Relaxed structures: IrCoNiSi6

In IrCoNiSi6 at 6 GPa, every Ir atom was replaced by Mo, W or Pt. Each began in the structure of IrCoNiSi6, and the atoms and the lattice relaxed at 6 GPa within its symmetry.

MoCoNiSi6 (I4mm), at 6 GPa, relaxed in PBEsol (VASP):
{"group": "I4mm", "cell": {"a": 3.575, "c": 18.572}, "sites": [["Co", "2a", 0, 0, 0.0081], ["Mo", "2a", 0, 0, 0.3328], ["Ni", "2a", 0, 0, 0.6589], ["Si", "4b", 0, 0.5, 0.0814], ["Si", "4b", 0, 0.5, 0.2356], ["Si", "4b", 0, 0.5, 0.4331]]}

WCoNiSi6 (I4mm), at 6 GPa, relaxed in PBEsol (VASP):
{"group": "I4mm", "cell": {"a": 3.57, "c": 18.641}, "sites": [["Co", "2a", 0, 0, 0.0079], ["Ni", "2a", 0, 0, 0.6591], ["Si", "4b", 0, 0.5, 0.0814], ["Si", "4b", 0, 0.5, 0.2353], ["Si", "4b", 0, 0.5, 0.4333], ["W", "2a", 0, 0, 0.3329]]}
